Relaxed structures: CrCu7

In CrCu7, one Cu atom in 28 (next to 2 Cr and 10 Cu) was replaced by Li, Ni or Zn. All runs used one cell of 32 atoms, in which the atoms and the lattice relaxed.

Li substituting for Cu (next to 2 Cr and 10 Cu) in CrCu7 (Fm-3m), 1 in 28, spin-polarized, relaxed in r2SCAN:
{"group": "Cmmm", "cell": {"a": 10.266, "b": 10.266, "c": 7.281}, "sites": [["Cr", "4g", 0.2491, 0.5, 0], ["Cr", "4j", 0, 0.2498, 0.5], ["Cu", "2b", 0, 0.5, 0], ["Cu", "2c", 0, 0.5, 0.5], ["Cu", "2d", 0, 0, 0.5], ["Cu", "4e", 0.25, 0.25, 0], ["Cu", "4f", 0.25, 0.25, 0.5], ["Cu", "4h", 0.2494, 0.5, 0.5], ["Cu", "4i", 0, 0.2505, 0], ["Cu", "16r", 0.1248, 0.3749, 0.2503], ["Cu", "16r", 0.1259, 0.1256, 0.2515], ["Li", "2a", 0, 0, 0]]}

Li substituting for Cu (next to 2 Cr and 10 Cu) in CrCu7 (Fm-3m), 1 in 28, spin-polarized, relaxed in PBEsol:
{"group": "Cmmm", "cell": {"a": 10.204, "b": 10.215, "c": 7.213}, "sites": [["Cr", "4h", 0.2495, 0.5, 0.5], ["Cr", "4i", 0, 0.2482, 0], ["Cu", "2a", 0, 0, 0], ["Cu", "2c", 0, 0.5, 0.5], ["Cu", "2d", 0, 0, 0.5], ["Cu", "4e", 0.25, 0.25, 0], ["Cu", "4f", 0.25, 0.25, 0.5], ["Cu", "4g", 0.2498, 0, 0], ["Cu", "4j", 0, 0.2496, 0.5], ["Cu", "16r", 0.1252, 0.1247, 0.2505], ["Cu", "16r", 0.1254, 0.3742, 0.2509], ["Li", "2b", 0, 0.5, 0]]}

Ni substituting for Cu (next to 2 Cr and 10 Cu) in CrCu7 (Fm-3m), 1 in 28, spin-polarized, relaxed in r2SCAN:
{"group": "Cmmm", "cell": {"a": 10.247, "b": 10.272, "c": 7.238}, "sites": [["Cr", "4g", 0.2472, 0, 0], ["Cr", "4j", 0, 0.2504, 0.5], ["Cu", "2b", 0, 0.5, 0], ["Cu", "2c", 0, 0.5, 0.5], ["Cu", "2d", 0, 0, 0.5], ["Cu", "4e", 0.25, 0.25, 0], ["Cu", "4f", 0.25, 0.25, 0.5], ["Cu", "4h", 0.2498, 0, 0.5], ["Cu", "4i", 0, 0.2487, 0], ["Cu", "16r", 0.1243, 0.1247, 0.2495], ["Cu", "16r", 0.1253, 0.3751, 0.2492], ["Ni", "2a", 0, 0, 0]]}

Ni substituting for Cu (next to 2 Cr and 10 Cu) in CrCu7 (Fm-3m), 1 in 28, spin-polarized, relaxed in PBEsol:
{"group": "Cmmm", "cell": {"a": 10.167, "b": 10.202, "c": 7.201}, "sites": [["Cr", "4g", 0.2464, 0, 0], ["Cr", "4j", 0, 0.2507, 0.5], ["Cu", "2b", 0, 0.5, 0], ["Cu", "2c", 0, 0.5, 0.5], ["Cu", "2d", 0, 0, 0.5], ["Cu", "4e", 0.25, 0.25, 0], ["Cu", "4f", 0.25, 0.25, 0.5], ["Cu", "4h", 0.2499, 0, 0.5], ["Cu", "4i", 0, 0.249, 0], ["Cu", "16r", 0.1242, 0.1248, 0.2498], ["Cu", "16r", 0.1253, 0.3752, 0.249], ["Ni", "2a", 0, 0, 0]]}

Zn substituting for Cu (next to 2 Cr and 10 Cu) in CrCu7 (Fm-3m), 1 in 28, spin-polarized, relaxed in r2SCAN:
{"group": "Cmmm", "cell": {"a": 10.27, "b": 10.295, "c": 7.276}, "sites": [["Cr", "4h", 0.2498, 0.5, 0.5], ["Cr", "4i", 0, 0.2474, 0], ["Cu", "2a", 0, 0, 0], ["Cu", "2c", 0, 0.5, 0.5], ["Cu", "2d", 0, 0, 0.5], ["Cu", "4e", 0.25, 0.25, 0], ["Cu", "4f", 0.25, 0.25, 0.5], ["Cu", "4g", 0.2487, 0, 0], ["Cu", "4j", 0, 0.2496, 0.5], ["Cu", "16r", 0.125, 0.1246, 0.2507], ["Cu", "16r", 0.1255, 0.3738, 0.2509], ["Zn", "2b", 0, 0.5, 0]]}

Zn substituting for Cu (next to 2 Cr and 10 Cu) in CrCu7 (Fm-3m), 1 in 28, spin-polarized, relaxed in PBEsol:
{"group": "Cmmm", "cell": {"a": 10.202, "b": 10.229, "c": 7.228}, "sites": [["Cr", "4h", 0.2497, 0.5, 0.5], ["Cr", "4i", 0, 0.2473, 0], ["Cu", "2a", 0, 0, 0], ["Cu", "2c", 0, 0.5, 0.5], ["Cu", "2d", 0, 0, 0.5], ["Cu", "4e", 0.25, 0.25, 0], ["Cu", "4f", 0.25, 0.25, 0.5], ["Cu", "4g", 0.2489, 0, 0], ["Cu", "4j", 0, 0.2496, 0.5], ["Cu", "16r", 0.125, 0.1246, 0.2507], ["Cu", "16r", 0.1254, 0.3738, 0.2509], ["Zn", "2b", 0, 0.5, 0]]}
